Relaxed structures: W2MoSi6

One point defect at a time was put into W2MoSi6: Mo vacancy; Si-on-Mo antisite; W vacancy. The perfect cell has 36 atoms. Its lattice was held, and the atoms relaxed.

A neutral Mo vacancy in W2MoSi6 (C222), 36-atom cell, relaxed in PBE (GPAW):
{"group": "F222", "cell": {"a": 9.233, "b": 13.273, "c": 16.009}, "sites": [["Mo", "4a", 0, 0, 0], ["Mo", "8i", 0.25, 0.0007, 0.75], ["Si", "8g", 0, 0, 0.1672], ["Si", "8g", 0, 0, 0.3333], ["Si", "16k", 0.1196, 0.1589, 0.46], ["Si", "16k", 0.1209, 0.1659, 0.7913], ["Si", "16k", 0.1231, 0.1663, 0.2904], ["Si", "16k", 0.1268, 0.1687, 0.9605], ["Si", "16k", 0.2466, 0.002, 0.5778], ["W", "16k", 0.1213, 0.1666, 0.6254], ["W", "16k", 0.1253, 0.1686, 0.1242]]}

A neutral Si-on-Mo antisite in W2MoSi6 (C222), 36-atom cell, relaxed in PBE (GPAW):
{"group": "F222", "cell": {"a": 9.233, "b": 13.273, "c": 16.009}, "sites": [["Mo", "4a", 0, 0, 0], ["Mo", "8i", 0.25, 0.0007, 0.75], ["Si", "4b", 0, 0, 0.5], ["Si", "8g", 0, 0, 0.1671], ["Si", "8g", 0, 0, 0.3289], ["Si", "16k", 0.1217, 0.1663, 0.7912], ["Si", "16k", 0.1232, 0.1663, 0.2903], ["Si", "16k", 0.125, 0.1629, 0.4595], ["Si", "16k", 0.1268, 0.1675, 0.9597], ["Si", "16k", 0.2487, 0, 0.92], ["W", "16k", 0.1233, 0.1658, 0.6255], ["W", "16k", 0.1237, 0.1686, 0.125]]}

A neutral W vacancy in W2MoSi6 (C222), 36-atom cell, relaxed in PBE (GPAW):
{"group": "C2", "cell": {"a": 9.233, "b": 13.273, "c": 9.241, "beta": 119.97}, "sites": [["Mo", "4c", 0.2494, 0.9982, 0.7508], ["Mo", "4c", 0.2499, 0.5006, 0.7535], ["Si", "4c", 0.0787, 0.4993, 0.9123], ["Si", "4c", 0.0806, 0.3266, 0.1593], ["Si", "4c", 0.0812, 0.834, 0.1705], ["Si", "4c", 0.0812, 0.0074, 0.922], ["Si", "4c", 0.0812, 0.9987, 0.4121], ["Si", "4c", 0.0816, 0.8332, 0.6688], ["Si", "4c", 0.0816, 0.5008, 0.409], ["Si", "4c", 0.0828, 0.3346, 0.6674], ["Si", "4c", 0.1562, 0.1641, 0.3242], ["Si", "4c", 0.1571, 0.1686, 0.8332], ["Si", "4c", 0.1651, 0.6664, 0.3315], ["Si", "4c", 0.1693, 0.6665, 0.8358], ["W", "2a", 0, 0.6674, 0], ["W", "2b", 0, 0.1658, 0.5], ["W", "2b", 0, 0.666, 0.5], ["W", "4c", 0.2479, 0.3335, 0.4977], ["W", "4c", 0.2491, 0.8347, 0.9969]]}
